Relaxed structures: YInV2O8

Films of YInV2O8 with (100) faces were cut to different thicknesses. Each has the bulk's composition, and bare surfaces. The in-plane lattice was held at the bulk's, and all atoms relaxed.

YInV2O8 (I-4m2), relaxed in PBEsol:
{"group": "I-4m2", "cell": {"a": 6.977, "c": 6.25}, "sites": [["In", "2d", 0, 0.5, 0.75], ["O", "8i", 0, 0.1904, 0.6731], ["O", "8i", 0, 0.3122, 0.076], ["V", "2b", 0, 0, 0.5], ["V", "2c", 0, 0.5, 0.25], ["Y", "2a", 0, 0, 0]]}

YInV2O8 (I-4m2), relaxed in r2SCAN+D3(BJ)-ATM:
{"group": "I-4m2", "cell": {"a": 6.969, "c": 6.273}, "sites": [["In", "2d", 0, 0.5, 0.75], ["O", "8i", 0, 0.1908, 0.6719], ["O", "8i", 0, 0.3132, 0.0756], ["V", "2b", 0, 0, 0.5], ["V", "2c", 0, 0.5, 0.25], ["Y", "2a", 0, 0, 0]]}

The (100) surface of YInV2O8 (I-4m2), 3.5 Å film, relaxed in HSE06:
12
Lattice="6.9746 0 0 0 6.2652 0 0 0 15.6574" pbc="T T F"
O 0 0.465 6.547
O 3.487 1.087 6.583
V 0 1.555 7.829
O 1.293 2.712 7.829
O 5.682 2.712 7.829
Y 3.487 2.989 7.829
In 0 4.946 7.829
O 2.159 5.089 7.829
O 4.816 5.089 7.829
V 3.487 6.262 7.829
O 0 0.465 9.11
O 3.487 1.087 9.074

The (100) surface of YInV2O8 (I-4m2), 3.5 Å film, relaxed in PBEsol:
12
Lattice="6.9773 0 0 0 6.25 0 0 0 15.6574" pbc="T T F"
O 0 0.432 6.537
O 3.489 1.127 6.575
V 3.489 0.017 7.829
V 0 1.527 7.829
O 1.295 2.715 7.829
O 5.682 2.715 7.829
Y 3.489 3.002 7.829
In 0 4.873 7.829
O 2.165 5.08 7.829
O 4.812 5.08 7.829
O 0 0.432 9.12
O 3.489 1.127 9.082

The (100) surface of YInV2O8 (I-4m2), 3.5 Å film, relaxed in r2SCAN:
12
Lattice="6.9834 0 0 0 6.2825 0 0 0 15.6574" pbc="T T F"
O 0 0.44 6.542
O 3.492 1.115 6.574
V 3.492 0.012 7.829
V 0 1.54 7.829
O 1.29 2.731 7.829
O 5.694 2.731 7.829
Y 3.492 3.016 7.829
In 0 4.912 7.829
O 2.163 5.11 7.829
O 4.821 5.11 7.829
O 0 0.44 9.115
O 3.492 1.115 9.084

The (100) surface of YInV2O8 (I-4m2), 3.5 Å film, relaxed in r2SCAN+D3(BJ)-ATM:
12
Lattice="6.9687 0 0 0 6.2731 0 0 0 15.6574" pbc="T T F"
O 0 0.434 6.543
O 3.484 1.119 6.573
V 3.484 0.017 7.829
V 0 1.532 7.829
O 1.285 2.729 7.829
O 5.684 2.729 7.829
Y 3.484 3.019 7.829
In 0 4.89 7.829
O 2.158 5.104 7.829
O 4.811 5.104 7.829
O 0 0.434 9.114
O 3.484 1.119 9.084

The (100) surface of YInV2O8 (I-4m2), 7.0 Å film, relaxed in HSE06:
24
Lattice="6.9746 0 0 0 6.2652 0 0 0 19.146" pbc="T T F"
O 0 0.21 6.585
O 3.487 1.054 6.721
O 1.294 2.698 7.467
O 5.681 2.698 7.467
V 0 1.546 7.608
In 0 4.661 7.784
O 2.173 5.142 7.836
O 4.802 5.142 7.836
V 3.487 6.251 7.939
Y 3.487 3.106 7.964
O 0 0.798 9.107
O 3.487 1.153 9.272
O 0 4.285 9.874
O 3.487 3.931 10.039
V 0 3.118 11.207
Y 0 6.238 11.182
O 1.315 2.009 11.31
O 5.66 2.009 11.31
In 3.487 1.528 11.362
V 3.487 4.679 11.538
O 2.193 5.831 11.679
O 4.781 5.831 11.679
O 0 4.187 12.425
O 3.487 3.343 12.561

The (100) surface of YInV2O8 (I-4m2), 7.0 Å film, relaxed in PBEsol:
24
Lattice="6.9773 0 0 0 6.25 0 0 0 19.146" pbc="T T F"
O 0 0.188 6.57
O 3.489 1.077 6.723
O 1.308 2.693 7.453
O 5.67 2.693 7.453
V 0 1.539 7.603
In 0 4.634 7.766
O 2.17 5.119 7.841
O 4.808 5.119 7.841
Y 3.489 3.099 7.963
V 3.489 6.24 7.952
O 0 0.804 9.12
O 3.489 1.169 9.283
O 0 4.294 9.863
O 3.489 3.929 10.026
V 0 3.115 11.194
Y 0 6.224 11.183
O 1.319 1.994 11.305
O 5.658 1.994 11.305
In 3.489 1.509 11.381
V 3.489 4.664 11.543
O 2.181 5.818 11.693
O 4.796 5.818 11.693
O 0 4.202 12.423
O 3.489 3.313 12.577

The (100) surface of YInV2O8 (I-4m2), 7.0 Å film, relaxed in r2SCAN:
24
Lattice="6.9834 0 0 0 6.2825 0 0 0 19.146" pbc="T T F"
O 0 0.21 6.559
O 3.492 1.07 6.712
O 1.299 2.711 7.467
O 5.685 2.711 7.467
V 0 1.548 7.601
In 0 4.682 7.777
O 2.168 5.153 7.838
O 4.815 5.153 7.838
V 3.492 6.271 7.94
Y 3.492 3.114 7.959
O 0 0.774 9.105
O 3.492 1.157 9.278
O 0 4.298 9.868
O 3.492 3.916 10.041
V 0 3.13 11.206
Y 0 6.256 11.187
O 1.324 2.012 11.308
O 5.66 2.012 11.308
In 3.492 1.54 11.369
V 3.492 4.689 11.545
O 2.193 5.852 11.679
O 4.791 5.852 11.679
O 0 4.212 12.434
O 3.492 3.351 12.587

The (100) surface of YInV2O8 (I-4m2), 7.0 Å film, relaxed in r2SCAN+D3(BJ)-ATM:
24
Lattice="6.9687 0 0 0 6.2731 0 0 0 19.146" pbc="T T F"
O 0 0.209 6.554
O 3.484 1.07 6.713
O 1.297 2.707 7.467
O 5.671 2.707 7.467
V 0 1.544 7.6
In 0 4.676 7.778
O 2.161 5.146 7.844
O 4.807 5.146 7.844
V 3.484 6.263 7.943
Y 3.484 3.111 7.962
O 0 0.767 9.101
O 3.484 1.156 9.28
O 0 4.292 9.866
O 3.484 3.904 10.045
V 0 3.127 11.203
Y 0 6.248 11.184
O 1.323 2.009 11.302
O 5.646 2.009 11.302
In 3.484 1.54 11.368
V 3.484 4.681 11.547
O 2.187 5.844 11.679
O 4.782 5.844 11.679
O 0 4.206 12.433
O 3.484 3.346 12.592

The (100) surface of YInV2O8 (I-4m2), 10.5 Å film, relaxed in HSE06:
36
Lattice="6.9746 0 0 0 6.2652 0 0 0 22.6347" pbc="T T F"
O 0 0.168 6.657
O 3.487 1.009 6.673
O 1.286 2.682 7.489
O 5.689 2.682 7.489
V 0 1.523 7.658
In 0 4.626 7.845
Y 3.487 3.052 7.897
O 2.174 5.098 7.857
O 4.8 5.098 7.857
V 3.487 6.215 7.908
O 0 0.833 9.172
O 3.487 1.102 9.225
O 3.487 3.637 10.02
O 0 4.302 9.983
Y 0 0.119 11.317
In 3.487 1.588 11.317
O 1.321 2.167 11.317
O 5.654 2.167 11.317
V 0 3.221 11.317
V 3.487 4.728 11.317
O 2.178 5.796 11.317
O 4.797 5.796 11.317
O 3.487 3.637 12.614
O 0 4.302 12.651
O 3.487 1.102 13.409
O 0 0.833 13.462
Y 3.487 3.052 14.738
V 3.487 6.215 14.726
In 0 4.626 14.79
O 2.174 5.098 14.778
O 4.8 5.098 14.778
V 0 1.523 14.977
O 1.286 2.682 15.145
O 5.689 2.682 15.145
O 0 0.168 15.978
O 3.487 1.009 15.961

The (100) surface of YInV2O8 (I-4m2), 10.5 Å film, relaxed in PBEsol:
36
Lattice="6.9773 0 0 0 6.25 0 0 0 22.6347" pbc="T T F"
O 0 0.145 6.643
O 3.489 1.03 6.665
O 1.299 2.672 7.474
O 5.678 2.672 7.474
V 0 1.514 7.653
In 0 4.599 7.836
Y 3.489 3.046 7.891
O 2.172 5.073 7.858
O 4.805 5.073 7.858
V 3.489 6.202 7.91
O 0 0.838 9.187
O 3.489 1.114 9.227
O 3.489 3.624 10.007
O 0 4.313 9.979
Y 0 0.124 11.317
In 3.489 1.589 11.317
O 1.329 2.154 11.317
O 5.648 2.154 11.317
V 0 3.22 11.317
V 3.489 4.718 11.317
O 2.168 5.793 11.317
O 4.809 5.793 11.317
O 3.489 3.624 12.628
O 0 4.313 12.656
O 0 0.838 13.448
O 3.489 1.114 13.408
Y 3.489 3.046 14.744
V 3.489 6.202 14.725
In 0 4.599 14.799
O 2.172 5.073 14.777
O 4.805 5.073 14.777
V 0 1.514 14.982
O 1.299 2.672 15.161
O 5.678 2.672 15.161
O 0 0.145 15.992
O 3.489 1.03 15.97

The (100) surface of YInV2O8 (I-4m2), 10.5 Å film, relaxed in r2SCAN:
36
Lattice="6.9834 0 0 0 6.2825 0 0 0 22.6347" pbc="T T F"
O 0 0.171 6.627
O 3.492 1.028 6.658
O 1.291 2.694 7.49
O 5.692 2.694 7.49
V 0 1.525 7.649
In 0 4.651 7.843
Y 3.492 3.066 7.885
O 2.17 5.114 7.855
O 4.814 5.114 7.855
V 3.492 6.239 7.904
O 0 0.802 9.167
O 3.492 1.112 9.226
O 3.492 3.638 10.013
O 0 4.312 9.977
Y 0 0.111 11.317
In 3.492 1.595 11.317
O 1.331 2.158 11.317
O 5.653 2.158 11.317
V 0 3.222 11.317
V 3.492 4.739 11.317
O 2.178 5.819 11.317
O 4.806 5.819 11.317
O 3.492 3.638 12.621
O 0 4.312 12.657
O 3.492 1.112 13.409
O 0 0.802 13.467
V 3.492 6.239 14.73
Y 3.492 3.066 14.75
In 0 4.651 14.792
O 2.17 5.114 14.779
O 4.814 5.114 14.779
V 0 1.525 14.985
O 1.291 2.694 15.145
O 5.692 2.694 15.145
O 0 0.171 16.008
O 3.492 1.028 15.976

The (100) surface of YInV2O8 (I-4m2), 10.5 Å film, relaxed in r2SCAN+D3(BJ)-ATM:
36
Lattice="6.9687 0 0 0 6.2731 0 0 0 22.6347" pbc="T T F"
O 0 0.172 6.625
O 3.484 1.028 6.662
O 1.289 2.691 7.496
O 5.68 2.691 7.496
V 0 1.521 7.652
In 0 4.647 7.848
Y 3.484 3.064 7.889
O 2.163 5.107 7.862
O 4.806 5.107 7.862
V 3.484 6.233 7.909
O 0 0.793 9.168
O 3.484 1.113 9.229
O 3.484 3.632 10.014
O 0 4.305 9.979
Y 0 0.11 11.317
In 3.484 1.593 11.317
O 1.33 2.152 11.317
O 5.639 2.152 11.317
V 0 3.216 11.317
V 3.484 4.731 11.317
O 2.172 5.811 11.317
O 4.797 5.811 11.317
O 3.484 3.632 12.62
O 0 4.305 12.656
O 3.484 1.113 13.406
O 0 0.793 13.467
Y 3.484 3.064 14.746
V 3.484 6.233 14.726
In 0 4.647 14.786
O 2.163 5.107 14.773
O 4.806 5.107 14.773
V 0 1.521 14.982
O 1.289 2.691 15.139
O 5.68 2.691 15.139
O 0 0.172 16.01
O 3.484 1.028 15.973
